Relaxed structures: LiAl2TaO6

In LiAl2TaO6, every Li atom was replaced by Na or K. Each began in the structure of LiAl2TaO6, and the atoms and the lattice relaxed within its symmetry.

LiAl2TaO6 (R-3), relaxed in HSE06 (VASP):
{"group": "R-3", "cell": {"a": 4.964, "c": 14.262}, "sites": [["Al", "6c", 0, 0, 0.3087], ["Li", "3a", 0, 0, 0], ["O", "18f", 0.0216, 0.3781, 0.0752], ["Ta", "3b", 0, 0, 0.5]]}

LiAl2TaO6 (R-3), relaxed in PBEsol (VASP):
{"group": "R-3", "cell": {"a": 4.976, "c": 14.26}, "sites": [["Al", "6c", 0, 0, 0.3089], ["Li", "3a", 0, 0, 0], ["O", "18f", 0.0213, 0.7095, 0.4085], ["Ta", "3b", 0, 0, 0.5]]}

LiAl2TaO6 (R-3), relaxed in r2SCAN (VASP):
{"group": "R-3", "cell": {"a": 4.959, "c": 14.286}, "sites": [["Al", "6c", 0, 0, 0.309], ["Li", "3a", 0, 0, 0], ["O", "18f", 0.0211, 0.6449, 0.0749], ["Ta", "3b", 0, 0, 0.5]]}

LiAl2TaO6 (R-3), relaxed in BEEF-vdW (VASP):
{"group": "R-3", "cell": {"a": 5.025, "c": 14.377}, "sites": [["Al", "6c", 0, 0, 0.3076], ["Li", "3a", 0, 0, 0], ["O", "18f", 0.0211, 0.6443, 0.0754], ["Ta", "3b", 0, 0, 0.5]]}

NaAl2TaO6 (R-3), relaxed in r2SCAN (VASP):
{"group": "R-3", "cell": {"a": 5.127, "c": 14.379}, "sites": [["Al", "6c", 0, 0, 0.3078], ["Na", "3a", 0, 0, 0], ["O", "18f", 0.0188, 0.3988, 0.0765], ["Ta", "3b", 0, 0, 0.5]]}

NaAl2TaO6 (R-3), relaxed in BEEF-vdW (VASP):
{"group": "R-3", "cell": {"a": 5.205, "c": 14.481}, "sites": [["Al", "6c", 0, 0, 0.3058], ["Na", "3a", 0, 0, 0], ["O", "18f", 0.0184, 0.4005, 0.0773], ["Ta", "3b", 0, 0, 0.5]]}

KAl2TaO6 (R-3), unstable to distortion according to a learned potential, relaxed in PBEsol (VASP):
{"group": "R-3", "cell": {"a": 5.354, "c": 14.552}, "sites": [["Al", "6c", 0, 0, 0.3062], ["K", "3a", 0, 0, 0], ["O", "18f", 0.0146, 0.4373, 0.0796], ["Ta", "3b", 0, 0, 0.5]]}

KAl2TaO6 (R-3), unstable to distortion according to a learned potential, relaxed in r2SCAN (VASP):
{"group": "R-3", "cell": {"a": 5.351, "c": 14.578}, "sites": [["Al", "6c", 0, 0, 0.3049], ["K", "3a", 0, 0, 0], ["O", "18f", 0.0142, 0.4389, 0.0796], ["Ta", "3b", 0, 0, 0.5]]}

KAl2TaO6 (R-3), unstable to distortion according to a learned potential, relaxed in BEEF-vdW (VASP):
{"group": "R-3", "cell": {"a": 5.436, "c": 14.678}, "sites": [["Al", "6c", 0, 0, 0.3003], ["K", "3a", 0, 0, 0], ["O", "18f", 0.0136, 0.5748, 0.0808], ["Ta", "3b", 0, 0, 0.5]]}
